Cs2InCuO2 (C2/m)

This crystal was modelled from Cs2AgCuO2 (C2/m; itself made from CsCuO by substitution) by replacing Ag by In.

The DFT code relaxed the cell in PBEsol, with the DFT code's soft PAW datasets, plane waves to 420 eV, Gaussian smearing of 0.1 eV. A copy was also relaxed with r2SCAN.

Computing times, on virtual CPUs of a shared Intel Xeon (Granite Rapids) server
Method | k-points | One run
PBEsol | 7×7×7 | 3.1 min on 1 CPU
r2SCAN | 7×7×7 | 2.1 min on 1 CPU
One run is the wall time to compute the 6-atom cell from scratch, at fixed geometry with those k-points, plus any analysis of its bands, orbitals and charges, which differs between methods.

A machine-learned potential finds that this structure, once disturbed, distorts and gains at least 137 meV per atom.

The crystal is monoclinic (C2/m). Its primitive cell in POSCAR format:
Cs2InCuO2
1.0
5.8042 -2.9086 -0.0963
5.8042 2.9086 -0.0963
-0.0983 0 5.38
O Cu In Cs
2 1 1 2
Direct
0.633 0.633 0.1864
0.367 0.367 0.8136
0.5 0.5 0
0.5 0.5 0.5
0.197 0.197 0.2053
0.803 0.803 0.7947

Cs has 3 O at 2.94 to 3.00 Å.

Property | Method and value
Formation energy (eV/atom) | PBEsol gives −0.791, r2SCAN gives −0.874
Volume per atom (Å³) | PBEsol gives 30.27, r2SCAN gives 30.88
Bulk modulus (GPa) | PBEsol gives 13
Shear modulus (GPa) | PBEsol gives 5
Debye temperature from elasticity (K) | PBEsol gives 116
Highest TO phonon at Γ (cm⁻¹) | PBEsol gives 554

It has no band gap in PBEsol. The machine-learned potential MACE-MPA-0 has no result, as it relaxes the crystal to another structure.

At 0 K, PBEsol finds it unstable, with imaginary vibration at the zone centre (down to 124i cm⁻¹).